Relaxed structures: CsNaSe

In CsNaSe, one Na atom in 8 was replaced by Cd or Hg. All runs used one cell of 24 atoms, in which the atoms and the lattice relaxed.

CsNaSe (P4/nmm), relaxed in r2SCAN+D3(BJ)-ATM:
{"group": "P4/nmm", "origin": 2, "cell": {"a": 4.948, "c": 8.078}, "sites": [["Cs", "2c", 0.25, 0.25, 0.3499], ["Na", "2a", 0.25, 0.75, 0], ["Se", "2c", 0.25, 0.25, 0.8051]]}

Cd substituting for Na in CsNaSe (P4/nmm), 1 in 8, relaxed in r2SCAN:
{"group": "I-4m2", "cell": {"a": 9.981, "c": 16.368}, "sites": [["Cd", "2a", 0, 0, 0], ["Cs", "8i", 0, 0.246, 0.3258], ["Cs", "8i", 0, 0.2505, 0.8259], ["Na", "2b", 0, 0, 0.5], ["Na", "4f", 0, 0.5, 0.0003], ["Na", "8g", 0.2485, 0.2485, 0], ["Se", "8i", 0, 0.2512, 0.5962], ["Se", "8i", 0, 0.2514, 0.0982]]}

Cd substituting for Na in CsNaSe (P4/nmm), 1 in 8, relaxed in PBEsol:
{"group": "I-4m2", "cell": {"a": 9.846, "c": 16.237}, "sites": [["Cd", "2a", 0, 0, 0], ["Cs", "8i", 0, 0.2458, 0.3251], ["Cs", "8i", 0, 0.2511, 0.8256], ["Na", "2b", 0, 0, 0.5], ["Na", "4f", 0, 0.5, 0.0003], ["Na", "8g", 0.2487, 0.2487, 0], ["Se", "8i", 0, 0.2483, 0.0995], ["Se", "8i", 0, 0.2508, 0.5989]]}

Cd substituting for Na in CsNaSe (P4/nmm), 1 in 8, relaxed in r2SCAN+D3(BJ)-ATM:
{"group": "I-4m2", "cell": {"a": 9.899, "c": 16.265}, "sites": [["Cd", "2a", 0, 0, 0], ["Cs", "8i", 0, 0.2461, 0.3252], ["Cs", "8i", 0, 0.2504, 0.8249], ["Na", "2b", 0, 0, 0.5], ["Na", "4f", 0, 0.5, 0.0002], ["Na", "8g", 0.2484, 0.2484, 0], ["Se", "8i", 0, 0.251, 0.5965], ["Se", "8i", 0, 0.2517, 0.0987]]}

Hg substituting for Na in CsNaSe (P4/nmm), 1 in 8, relaxed in r2SCAN:
{"group": "I-4m2", "cell": {"a": 9.973, "c": 16.391}, "sites": [["Cs", "8i", 0, 0.2455, 0.3265], ["Cs", "8i", 0, 0.2475, 0.8264], ["Hg", "2a", 0, 0, 0], ["Na", "2b", 0, 0, 0.5], ["Na", "4f", 0, 0.5, 0.5006], ["Na", "8g", 0.2467, 0.2467, 0], ["Se", "8i", 0, 0.2516, 0.5961], ["Se", "8i", 0, 0.2577, 0.101]]}

Hg substituting for Na in CsNaSe (P4/nmm), 1 in 8, relaxed in PBEsol:
{"group": "I-4m2", "cell": {"a": 9.832, "c": 16.252}, "sites": [["Cs", "8i", 0, 0.2457, 0.3261], ["Cs", "8i", 0, 0.248, 0.8261], ["Hg", "2a", 0, 0, 0], ["Na", "2b", 0, 0, 0.5], ["Na", "4f", 0, 0.5, 0.5005], ["Na", "8g", 0.2467, 0.2467, 0], ["Se", "8i", 0, 0.2513, 0.5988], ["Se", "8i", 0, 0.255, 0.1025]]}

Hg substituting for Na in CsNaSe (P4/nmm), 1 in 8, relaxed in r2SCAN+D3(BJ)-ATM:
{"group": "I-4m2", "cell": {"a": 9.889, "c": 16.299}, "sites": [["Cs", "8i", 0, 0.2452, 0.3259], ["Cs", "8i", 0, 0.2477, 0.8255], ["Hg", "2a", 0, 0, 0], ["Na", "2b", 0, 0, 0.5], ["Na", "4f", 0, 0.5, 0.5004], ["Na", "8g", 0.2465, 0.2465, 0], ["Se", "8i", 0, 0.2517, 0.5964], ["Se", "8i", 0, 0.2577, 0.1015]]}
